PtCoB2 (I-4m2)

PtCoB2 was modelled from FeCoB2 (I-4m2; itself made from FeB by substitution) by replacing Fe by Pt.

Method
PBE: plane-wave DFT (VASP), gave the structure
PET-OMat-S: machine-learned potential, relaxed for itself

Computing times, on virtual CPUs of a shared server
Method | k-points | One run
PBE (VASP) | 13×13×13 | 3.1 min on 1 CPU
r2SCAN (VASP) | 13×13×13 | 5.3 min on 4 CPUs
PET-OMat-S | n/a | under 1 s on 1 CPU
One run is the wall time to compute the 8-atom cell from scratch, at fixed geometry with those k-points, plus any analysis of its bands, orbitals and charges, which differs between methods.

The density of states is a broadened average over interpolated bands, and can be 20% or more from the value at the Fermi level itself. The properties listed below are for a state with no moment on Co.

Properties
Formation energy (eV/atom): PBE gives −0.088, PET-OMat-S gives −0.071
Volume per atom (Å³): PBE gives 9.40, PET-OMat-S gives 9.41
Bulk modulus (GPa): PET-OMat-S gives 280
Density of states at E_F (states/eV per atom): PBE gives 0.28

It has no band gap in PBE.

Stability
At 0 K, PET-OMat-S finds no imaginary vibration in a supercell of 32 atoms.

Structure
The crystal is tetragonal (I-4m2). Its primitive cell in fractional coordinates:
a, b, c = 3.166, 3.166, 7.829 Å; α, β, γ = 101.67°, 78.33°, 90°
B 0.3312 0.6688 0.3377
B 0.1051 0.3949 0.7897
B 0.3949 0.1051 0.2103
B 0.6688 0.3312 0.6623
Pt 0.5569 0.9431 0.8862
Pt 0.9431 0.5569 0.1138
Co 0.8009 0.1991 0.3983
Co 0.1991 0.8009 0.6017